Tetragonal MgZrPd2 from first principles

MgZrPd2 was derived from MgZrPd2 (P4/mmm) by rearranging the Mg and Zr atoms into a pattern of space group I-4m2.

Structure relaxed by r2SCAN in the program VASP. Also run on that structure: the hybrid HSE06 (VASP). Relaxed separately: PBEsol (VASP).

Computing times, on virtual CPUs of a shared AMD EPYC server
Method | k-points | One run
r2SCAN (VASP) | 6×6×6 | not given
r2SCAN (GPAW) | 6×6×6 | 33 min on 8 CPUs
PBEsol (VASP) | 6×6×6 | not given
r2SCAN-L (VASP) | 6×6×6 | not given
HSE06 (VASP) | 6×6×6 | not given
One run is the wall time to compute the 16-atom cell from scratch, at fixed geometry with those k-points, plus any analysis of its bands, orbitals and charges, which differs between methods. HSE06 (VASP) takes its exact exchange from every second k-point along each axis.

HSE06 tends to make a metal's bands too wide and its moments too large, so a GGA is often nearer to measurement. The density of states is a broadened average over interpolated bands, and can be 20% or more from the value at the Fermi level itself.

The crystal is tetragonal (I-4m2). Its primitive cell in extended XYZ format, in Å:
16
Lattice="0 6.5464 0 -6.5464 0 0 3.2732 3.2732 6.5586" pbc="T T T"
Mg 0 0 0
Mg -3.273 6.546 0.04
Mg -3.273 6.546 6.519
Mg -3.273 6.546 3.279
Zr -3.273 3.273 0
Zr 0 6.546 3.237
Zr 0 3.273 3.279
Zr -3.273 3.273 3.322
Pd -4.895 1.693 1.653
Pd -1.652 1.693 1.653
Pd -4.895 4.854 1.653
Pd -1.652 4.854 1.653
Pd 1.58 8.168 4.906
Pd -1.58 8.168 4.906
Pd 1.58 4.925 4.906
Pd -1.58 4.925 4.906

At 0 K, the machine-learned potential MACE-MPA-0 finds no imaginary vibration in a supercell of 64 atoms. In r2SCAN another ordering, of space group I4mm, lies 24 meV/atom lower.

Method | Formation energy (eV/atom) | Volume per atom (Å³) | Density of states within 0.4 eV of E_F (states/eV per atom)
r2SCAN | −0.660 | 17.57 | 0.66
HSE06 | n/a | n/a | 0.50
PBEsol | −0.640 | 17.13 | 0.72

It has no band gap in r2SCAN, and the states at the Fermi level are mainly Zr d and Pd d. It has none in HSE06 either.